Relaxed structures: VNbN2

Films of VNbN2 with (11-20) faces were cut to different thicknesses. Each has the bulk's composition, and bare surfaces. Indices refer to the conventional cell of the ordered crystal (P3m1). The in-plane lattice was held at the bulk's, and all atoms relaxed.

The (11-20) surface of VNbN2 (P3m1), 4.7 Å film, relaxed in PBE (Quantum ESPRESSO):
12
Lattice="5.7206 0 0 0 5.3792 0 0 0 16.107" pbc="T T F"
N 0.893 4.509 6.394
N 3.551 0.865 6.501
Nb 5.505 0.749 6.694
V 2.662 4.662 6.903
V 2.818 1.719 8.054
N 0.918 1.854 8.054
N 3.655 3.427 8.054
Nb 5.661 3.704 8.054
V 2.662 4.662 9.204
Nb 5.505 0.749 9.413
N 3.551 0.865 9.606
N 0.893 4.509 9.713

The (11-20) surface of VNbN2 (P3m1), 6.2 Å film, relaxed in PBE (Quantum ESPRESSO):
16
Lattice="5.7206 0 0 0 5.3792 0 0 0 17.6605" pbc="T T F"
N 0.803 4.508 6.382
N 3.475 0.837 6.485
Nb 5.43 0.723 6.735
V 2.565 4.732 6.91
N 1.005 1.785 7.843
N 3.658 3.536 7.8
Nb 5.68 3.581 8.138
V 2.899 1.814 8.226
V 2.899 4.504 9.435
Nb 5.68 0.891 9.522
N 1.005 4.475 9.817
N 3.658 0.847 9.861
V 2.565 2.042 10.751
Nb 5.43 3.413 10.926
N 3.475 3.527 11.175
N 0.803 1.818 11.279

The (11-20) surface of VNbN2 (P3m1), 7.8 Å film, relaxed in PBE (Quantum ESPRESSO):
20
Lattice="5.7206 0 0 0 5.3792 0 0 0 19.214" pbc="T T F"
N 3.55 0.814 6.338
N 0.838 4.488 6.446
Nb 5.477 0.741 6.712
V 2.622 4.704 6.857
N 0.94 1.83 7.949
N 3.543 3.49 7.926
V 2.815 1.691 7.961
Nb 5.566 3.642 8.109
Nb 5.538 0.887 9.607
N 3.437 1.056 9.607
N 1.009 4.504 9.607
V 3.099 4.543 9.607
Nb 5.566 3.642 11.105
V 2.815 1.691 11.253
N 0.94 1.83 11.265
N 3.543 3.49 11.288
V 2.622 4.704 12.357
Nb 5.477 0.741 12.502
N 0.838 4.488 12.768
N 3.55 0.814 12.876

The (11-20) surface of VNbN2 (P3m1), 9.3 Å film, relaxed in PBE (Quantum ESPRESSO):
24
Lattice="5.7206 0 0 0 5.3792 0 0 0 20.7675" pbc="T T F"
N 3.557 0.809 6.426
N 0.849 4.501 6.432
Nb 5.51 0.771 6.706
V 2.633 4.669 6.845
V 2.856 1.694 8.031
N 0.969 1.841 7.981
N 3.55 3.504 8.008
Nb 5.568 3.623 8.068
V 2.789 4.554 9.522
Nb 5.534 0.908 9.597
N 0.945 4.479 9.627
N 3.512 0.921 9.674
N 0.945 1.79 11.14
N 3.512 3.611 11.094
V 2.789 1.865 11.245
Nb 5.534 3.598 11.171
Nb 5.568 0.933 12.699
V 2.856 4.384 12.737
N 3.55 0.815 12.759
N 0.969 4.531 12.787
V 2.633 1.979 13.923
Nb 5.51 3.461 14.062
N 0.849 1.811 14.335
N 3.557 3.499 14.342
